Computed properties of Co2Ni2SnGe (Pmc21)

This crystal was derived from CoNiSi (Pnma) by making a 1 + 1 superlattice of Si and Sn (010) planes, then replacing Si by Ge. Under PBEsol, the cell relaxed in another spin state than its last run found. The relaxed state has a net moment of 0.1 μB per cell, against 1.5, and lies 0.027 eV per cell lower.

PBEsol: plane-wave DFT (VASP), gave the structure
PET-OMat-S: machine-learned potential, relaxed for itself
r2SCAN: meta-GGA DFT (VASP), at the PBEsol geometry
BEEF-vdW: plane-wave DFT (VASP), at the PBEsol geometry

Computing times, on virtual CPUs of a shared Intel Xeon server
Method | k-points | One run
PBEsol (VASP) | 8×6×4 | not given
BEEF-vdW (VASP) | 8×6×4 | not given
r2SCAN (VASP) | 8×6×4 | not given
PET-OMat-S | n/a | under 1 s on 1 CPU
PBEsol+DMFT (w2dynamics) | 10×8×6 | 14 min on 16 CPUs
One run is the wall time to compute the 12-atom cell from scratch, at fixed geometry with those k-points, plus any analysis of its bands, orbitals and charges, which differs between methods. DMFT's k-points and times are for primitive cells, which can have fewer atoms, and one run covers its bands and all the iterations of its loop.

BEEF-vdW is a GGA with nonlocal correlation for dispersion forces, fitted with surface chemistry in mind. The density of states is a broadened average over interpolated bands, and can be 20% or more from the value at the Fermi level itself. The spins were started parallel, and another order may lie lower.

The crystal is orthorhombic (Pmc21). Its primitive cell in POSCAR format:
Co2Ni2SnGe
1.0
0 0 -3.8593
0 -5.1651 0
-7.4252 0 0
Sn Ge Co Ni
2 2 4 4
Direct
0.75 0.3023 0.6042
0.75 0.8023 0.8958
0.25 0.6934 0.3964
0.25 0.1934 0.1036
0.75 0.4645 0.2784
0.25 0.5673 0.7247
0.25 0.0673 0.7753
0.75 0.9645 0.2216
0.75 0.3197 0.9485
0.25 0.6529 0.0853
0.25 0.1529 0.4147
0.75 0.8197 0.5515

Formation energy (eV/atom): PBEsol gives −0.146, PET-OMat-S gives −0.085
Spin moment per atom (μB): PBEsol gives 0.13, r2SCAN gives 0.48, BEEF-vdW gives 0.18
Volume per atom (Å³): PBEsol gives 12.33, PET-OMat-S gives 12.85
Bulk modulus (GPa): PET-OMat-S gives 160
Density of states within 0.4 eV of E_F (states/eV per atom): PBEsol gives 0.98, r2SCAN gives 0.48, BEEF-vdW gives 0.89

It has no band gap in PBEsol, and the states at the Fermi level are mainly Co d and Ni d. Dynamical mean-field theory (PBEsol+DMFT in w2dynamics; U = 7.3 eV and J = 0.88 eV on Co d; U = 8.5 eV and J = 0.93 eV on Ni d) describes the paramagnet at 600 K. Such results depend on U and J. The paramagnet is a Fermi liquid. It has a mass enhancement of 1.6 and no large unscreened d moment.

At 0 K, PET-OMat-S finds no imaginary vibration in a supercell of 48 atoms.